Relaxed structures: Cs2NiBr5

In Cs2NiBr5, every Cs atom was replaced by Na, K, Rb or Tl. Each began in the structure of Cs2NiBr5, and the atoms and the lattice relaxed within its symmetry.

Cs2NiBr5 (I4mm), spin-polarized, relaxed in PBEsol (our DFT code):
{"group": "I4mm", "cell": {"a": 7.523, "c": 10.047}, "sites": [["Br", "2a", 0, 0, 0.0211], ["Br", "8c", 0.2189, 0.2189, 0.7475], ["Cs", "4b", 0, 0.5, 0.4987], ["Ni", "2a", 0, 0, 0.7788]]}

Cs2NiBr5 (I4mm), spin-polarized, relaxed in MS1 (VASP):
{"group": "I4mm", "cell": {"a": 7.797, "c": 10.496}, "sites": [["Br", "2a", 0, 0, 0.0151], ["Br", "8c", 0.2143, 0.2143, 0.748], ["Cs", "4b", 0, 0.5, 0.4999], ["Ni", "2a", 0, 0, 0.7804]]}

Cs2NiBr5 (I4mm), spin-polarized, relaxed in HSE06 (our DFT code):
{"group": "I4mm", "cell": {"a": 7.756, "c": 10.488}, "sites": [["Br", "2a", 0, 0, 0.0158], ["Br", "8c", 0.2148, 0.2148, 0.7477], ["Cs", "4b", 0, 0.5, 0.4999], ["Ni", "2a", 0, 0, 0.7809]]}

Na2NiBr5 (I4mm), spin-polarized, unstable to distortion according to a learned potential, relaxed in r2SCAN (our DFT code) (doubtful: it relaxed to a cell whose proportions differ from the given one's by over 8%):
{"group": "I4mm", "cell": {"a": 7.486, "c": 8.82}, "sites": [["Br", "2a", 0, 0, 0.0308], ["Br", "8c", 0.2226, 0.2226, 0.722], ["Na", "4b", 0, 0.5, 0.0553], ["Ni", "2a", 0, 0, 0.7578]]}

Na2NiBr5 (I4mm), spin-polarized, unstable to distortion according to a learned potential, relaxed in MS1 (VASP):
{"group": "I4mm", "cell": {"a": 7.559, "c": 8.283}, "sites": [["Br", "2a", 0, 0, 0.0665], ["Br", "8c", 0.2204, 0.2204, 0.7375], ["Na", "4b", 0, 0.5, 0.4973], ["Ni", "2a", 0, 0, 0.7761]]}

K2NiBr5 (I4mm), spin-polarized, relaxed in MS1 (VASP):
{"group": "I4mm", "cell": {"a": 7.6, "c": 9.346}, "sites": [["Br", "2a", 0, 0, 0.0386], ["Br", "8c", 0.2197, 0.2197, 0.7434], ["K", "4b", 0, 0.5, 0.4983], ["Ni", "2a", 0, 0, 0.7786]]}

K2NiBr5 (I4mm), spin-polarized, relaxed in HSE06 (our DFT code):
{"group": "I4mm", "cell": {"a": 7.568, "c": 9.367}, "sites": [["Br", "2a", 0, 0, 0.0393], ["Br", "8c", 0.2202, 0.2202, 0.7428], ["K", "4b", 0, 0.5, 0.4988], ["Ni", "2a", 0, 0, 0.779]]}

Rb2NiBr5 (I4mm), spin-polarized, relaxed in PBEsol (our DFT code):
{"group": "I4mm", "cell": {"a": 7.429, "c": 9.439}, "sites": [["Br", "2a", 0, 0, 0.0343], ["Br", "8c", 0.2218, 0.2218, 0.7451], ["Ni", "2a", 0, 0, 0.7784], ["Rb", "4b", 0, 0.5, 0.4971]]}

Rb2NiBr5 (I4mm), spin-polarized, relaxed in MS1 (VASP):
{"group": "I4mm", "cell": {"a": 7.654, "c": 9.882}, "sites": [["Br", "2a", 0, 0, 0.0267], ["Br", "8c", 0.2183, 0.2183, 0.7457], ["Ni", "2a", 0, 0, 0.779], ["Rb", "4b", 0, 0.5, 0.4993]]}

Tl2NiBr5 (I4mm), spin-polarized, relaxed in r2SCAN (our DFT code):
{"group": "I4mm", "cell": {"a": 7.487, "c": 9.23}, "sites": [["Br", "2a", 0, 0, 0.0381], ["Br", "8c", 0.2224, 0.2224, 0.7414], ["Ni", "2a", 0, 0, 0.776], ["Tl", "4b", 0, 0.5, 0.0038]]}

Tl2NiBr5 (I4mm), spin-polarized, relaxed in MS1 (VASP):
{"group": "I4mm", "cell": {"a": 7.583, "c": 9.412}, "sites": [["Br", "2a", 0, 0, 0.0332], ["Br", "8c", 0.2198, 0.2198, 0.74], ["Ni", "2a", 0, 0, 0.7749], ["Tl", "4b", 0, 0.5, 0.0095]]}

Tl2NiBr5 (I4mm), spin-polarized, relaxed in HSE06 (our DFT code):
{"group": "I4mm", "cell": {"a": 7.513, "c": 9.623}, "sites": [["Br", "2a", 0, 0, 0.0281], ["Br", "8c", 0.2213, 0.2213, 0.7397], ["Ni", "2a", 0, 0, 0.7743], ["Tl", "4b", 0, 0.5, 0.0131]]}

Rb2NiBr5 (I4mm), held on the lattice of Cs2NiBr5, spin-polarized, relaxed in PBEsol (our DFT code):
{"group": "I4mm", "cell": {"a": 7.523, "c": 10.047}, "sites": [["Br", "2a", 0, 0, 0.0198], ["Br", "8c", 0.2192, 0.2192, 0.7471], ["Ni", "2a", 0, 0, 0.7778], ["Rb", "4b", 0, 0.5, 0.0006]]}

Rb2NiBr5 (I4mm), held on the lattice of Cs2NiBr5, spin-polarized, relaxed in r2SCAN (our DFT code):
{"group": "I4mm", "cell": {"a": 7.656, "c": 10.333}, "sites": [["Br", "2a", 0, 0, 0.0167], ["Br", "8c", 0.2183, 0.2183, 0.7469], ["Ni", "2a", 0, 0, 0.7789], ["Rb", "4b", 0, 0.5, 0.0019]]}

Rb2NiBr5 (I4mm), held on the lattice of Cs2NiBr5, spin-polarized, relaxed in MS1 (VASP):
{"group": "I4mm", "cell": {"a": 7.797, "c": 10.498}, "sites": [["Br", "2a", 0, 0, 0.0138], ["Br", "8c", 0.2147, 0.2147, 0.7471], ["Ni", "2a", 0, 0, 0.7795], ["Rb", "4b", 0, 0.5, 0.0028]]}

Rb2NiBr5 (I4mm), held on the lattice of Cs2NiBr5, spin-polarized, relaxed in HSE06 (our DFT code):
{"group": "I4mm", "cell": {"a": 7.756, "c": 10.48}, "sites": [["Br", "2a", 0, 0, 0.0142], ["Br", "8c", 0.2151, 0.2151, 0.7463], ["Ni", "2a", 0, 0, 0.7793], ["Rb", "4b", 0, 0.5, 0.0042]]}
